Relaxed structures: MgZnAl

In MgZnAl, every Zn atom was replaced by Cu or Ga. Each began in the structure of MgZnAl, and the atoms and the lattice relaxed within its symmetry.

MgZnAl (I4mm), relaxed in PBEsol (our DFT code):
{"group": "I4mm", "cell": {"a": 2.907, "c": 12.115}, "sites": [["Al", "2a", 0, 0, 0.318], ["Mg", "2a", 0, 0, 0.001], ["Zn", "2a", 0, 0, 0.6676]]}

MgZnAl (I4mm), relaxed in rev-vdW-DF2 (VASP):
{"group": "I4mm", "cell": {"a": 2.93, "c": 12.187}, "sites": [["Al", "2a", 0, 0, 0.3195], ["Mg", "2a", 0, 0, 0.0005], ["Zn", "2a", 0, 0, 0.6666]]}

MgZnAl (I4mm), relaxed in MS-B86bl (VASP):
{"group": "I4mm", "cell": {"a": 2.937, "c": 12.2}, "sites": [["Al", "2a", 0, 0, 0.3182], ["Mg", "2a", 0, 0, 0.0012], ["Zn", "2a", 0, 0, 0.6673]]}

MgZnAl (I4mm), relaxed in SCAN (VASP):
{"group": "I4mm", "cell": {"a": 2.902, "c": 11.999}, "sites": [["Al", "2a", 0, 0, 0.3171], ["Mg", "2a", 0, 0, 0.0022], ["Zn", "2a", 0, 0, 0.6673]]}

MgZnAl (I4mm), relaxed in HSE06 (our DFT code):
{"group": "I4mm", "cell": {"a": 2.915, "c": 12.462}, "sites": [["Al", "2a", 0, 0, 0.3204], ["Mg", "2a", 0, 0, 0.9993], ["Zn", "2a", 0, 0, 0.667]]}

MgZnAl (I4mm), relaxed in HSE12s (our DFT code):
{"group": "I4mm", "cell": {"a": 2.918, "c": 12.516}, "sites": [["Al", "2a", 0, 0, 0.3209], ["Mg", "2a", 0, 0, 0.9986], ["Zn", "2a", 0, 0, 0.6671]]}

MgCuAl (I4mm), relaxed in PBEsol (our DFT code):
{"group": "I4mm", "cell": {"a": 2.971, "c": 10.618}, "sites": [["Al", "2a", 0, 0, 0.3046], ["Cu", "2a", 0, 0, 0.6736], ["Mg", "2a", 0, 0, 0.0084]]}

MgCuAl (I4mm), relaxed in rev-vdW-DF2 (VASP):
{"group": "I4mm", "cell": {"a": 2.991, "c": 10.653}, "sites": [["Al", "2a", 0, 0, 0.3058], ["Cu", "2a", 0, 0, 0.6727], ["Mg", "2a", 0, 0, 0.0081]]}

MgCuAl (I4mm), relaxed in MS-B86bl (VASP):
{"group": "I4mm", "cell": {"a": 3.007, "c": 10.626}, "sites": [["Al", "2a", 0, 0, 0.3035], ["Cu", "2a", 0, 0, 0.6749], ["Mg", "2a", 0, 0, 0.0082]]}

MgCuAl (I4mm), relaxed in SCAN (VASP):
{"group": "I4mm", "cell": {"a": 2.992, "c": 10.371}, "sites": [["Al", "2a", 0, 0, 0.3026], ["Cu", "2a", 0, 0, 0.6747], ["Mg", "2a", 0, 0, 0.0094]]}

MgCuAl (I4mm), relaxed in HSE06 (our DFT code):
{"group": "I4mm", "cell": {"a": 2.98, "c": 10.817}, "sites": [["Al", "2a", 0, 0, 0.3059], ["Cu", "2a", 0, 0, 0.6732], ["Mg", "2a", 0, 0, 0.0075]]}

MgCuAl (I4mm), relaxed in HSE12s (our DFT code):
{"group": "I4mm", "cell": {"a": 2.985, "c": 10.836}, "sites": [["Al", "2a", 0, 0, 0.3065], ["Cu", "2a", 0, 0, 0.673], ["Mg", "2a", 0, 0, 0.0071]]}

MgGaAl (I4mm), relaxed in PBEsol (our DFT code):
{"group": "I4mm", "cell": {"a": 3.021, "c": 11.94}, "sites": [["Al", "2a", 0, 0, 0.32], ["Ga", "2a", 0, 0, 0.6688], ["Mg", "2a", 0, 0, 0.9978]]}

MgGaAl (I4mm), relaxed in rev-vdW-DF2 (VASP):
{"group": "I4mm", "cell": {"a": 3.049, "c": 11.981}, "sites": [["Al", "2a", 0, 0, 0.3212], ["Ga", "2a", 0, 0, 0.668], ["Mg", "2a", 0, 0, 0.9974]]}

MgGaAl (I4mm), relaxed in MS-B86bl (VASP):
{"group": "I4mm", "cell": {"a": 3.052, "c": 12.004}, "sites": [["Al", "2a", 0, 0, 0.3195], ["Ga", "2a", 0, 0, 0.6691], ["Mg", "2a", 0, 0, 0.998]]}

MgGaAl (I4mm), relaxed in SCAN (VASP):
{"group": "I4mm", "cell": {"a": 3.042, "c": 11.696}, "sites": [["Al", "2a", 0, 0, 0.3184], ["Ga", "2a", 0, 0, 0.6695], ["Mg", "2a", 0, 0, 0.9987]]}

MgGaAl (I4mm), relaxed in HSE06 (our DFT code):
{"group": "I4mm", "cell": {"a": 2.997, "c": 12.286}, "sites": [["Al", "2a", 0, 0, 0.3233], ["Ga", "2a", 0, 0, 0.667], ["Mg", "2a", 0, 0, 0.9964]]}

MgGaAl (I4mm), relaxed in HSE12s (our DFT code):
{"group": "I4mm", "cell": {"a": 2.996, "c": 12.298}, "sites": [["Al", "2a", 0, 0, 0.3233], ["Ga", "2a", 0, 0, 0.6671], ["Mg", "2a", 0, 0, 0.9962]]}

MgCuAl (I4mm), held on the lattice of MgZnAl, relaxed in r2SCAN (our DFT code):
{"group": "I4mm", "cell": {"a": 2.907, "c": 12.134}, "sites": [["Al", "2a", 0, 0, 0.3036], ["Cu", "2a", 0, 0, 0.673], ["Mg", "2a", 0, 0, 0.01]]}

MgCuAl (I4mm), held on the lattice of MgZnAl, relaxed in PBEsol (our DFT code):
{"group": "I4mm", "cell": {"a": 2.907, "c": 12.115}, "sites": [["Al", "2a", 0, 0, 0.3028], ["Cu", "2a", 0, 0, 0.6725], ["Mg", "2a", 0, 0, 0.0113]]}

MgCuAl (I4mm), held on the lattice of MgZnAl, relaxed in rev-vdW-DF2 (VASP):
{"group": "I4mm", "cell": {"a": 2.93, "c": 12.187}, "sites": [["Al", "2a", 0, 0, 0.3043], ["Cu", "2a", 0, 0, 0.6715], ["Mg", "2a", 0, 0, 0.0108]]}

MgCuAl (I4mm), held on the lattice of MgZnAl, relaxed in MS-B86bl (VASP):
{"group": "I4mm", "cell": {"a": 2.937, "c": 12.199}, "sites": [["Al", "2a", 0, 0, 0.3018], ["Cu", "2a", 0, 0, 0.6739], ["Mg", "2a", 0, 0, 0.011]]}

MgCuAl (I4mm), held on the lattice of MgZnAl, relaxed in SCAN (VASP):
{"group": "I4mm", "cell": {"a": 2.902, "c": 11.997}, "sites": [["Al", "2a", 0, 0, 0.3003], ["Cu", "2a", 0, 0, 0.673], ["Mg", "2a", 0, 0, 0.0133]]}

MgCuAl (I4mm), held on the lattice of MgZnAl, relaxed in HSE06 (our DFT code):
{"group": "I4mm", "cell": {"a": 2.935, "c": 12.313}, "sites": [["Al", "2a", 0, 0, 0.3047], ["Cu", "2a", 0, 0, 0.6726], ["Mg", "2a", 0, 0, 0.0093]]}

MgCuAl (I4mm), held on the lattice of MgZnAl, relaxed in HSE12s (our DFT code):
{"group": "I4mm", "cell": {"a": 2.918, "c": 12.516}, "sites": [["Al", "2a", 0, 0, 0.3071], ["Cu", "2a", 0, 0, 0.6722], ["Mg", "2a", 0, 0, 0.0072]]}
